LuYAl2O6 (Fm-3m)

LuYAl2O6 was modelled from LaYAl2O6 (Fm-3m; itself made from LaAlO3 by substitution) by replacing La by Lu.

Method
Structure relaxed by PBEsol in the program VASP. Also run on that structure: rSCAN (VASP). Relaxed separately: the machine-learned potential MACE-MPA-0.

Computing times, on virtual CPUs of a shared server
Method | k-points | One run
PBEsol (VASP) | 6×6×6 | 2.2 min on 1 CPU
rSCAN (VASP) | 6×6×6 | 11 min on 1 CPU
MACE-MPA-0 | n/a | under 1 s on 1 CPU
One run is the wall time to compute the 10-atom cell from scratch, at fixed geometry with those k-points, plus any analysis of its bands, orbitals and charges, which differs between methods.

A machine-learned potential finds that this structure, once disturbed, distorts and gains at least 149 meV per atom. PBEsol (VASP): With the Lu_3 pseudopotential, Lu's bonds to O and F come out up to about 1% shorter than in all-electron runs with the same functional, and volumes up to 4% smaller.

Structure
data_LuYAl2O6
_symmetry_space_group_name_H-M 'Fm-3m'
_symmetry_Int_Tables_number 225
_cell_length_a 7.315
_cell_length_b 7.315
_cell_length_c 7.315
_cell_angle_alpha 90
_cell_angle_beta 90
_cell_angle_gamma 90
loop_
_atom_site_label
_atom_site_fract_x
_atom_site_fract_y
_atom_site_fract_z
O1 0 0.25 0.25
Al1 0.25 0.25 0.25
Y1 0 0 0
Lu1 0 0 0.5

Al has 6 O at 1.83 Å.

Stability
At 0 K, MACE-MPA-0 finds it unstable, with imaginary vibration at the zone centre (down to 301i cm⁻¹).

Properties
Band gap (eV): PBEsol gives 2.93, rSCAN gives 3.53
Formation energy (eV/atom): PBEsol gives −3.310, MACE-MPA-0 gives −3.320
Volume per atom (Å³): PBEsol gives 9.79, MACE-MPA-0 gives 10.00
Bulk modulus (GPa): MACE-MPA-0 gives 197
Harmonic-mean electron mass (m_e): PBEsol gives 0.442, rSCAN gives 0.467
Harmonic-mean hole mass (m_e): PBEsol gives 0.73, rSCAN gives 0.75

In PBEsol the gap is direct; the valence edge is mainly O p; the conduction edge is mainly Y d and Lu d.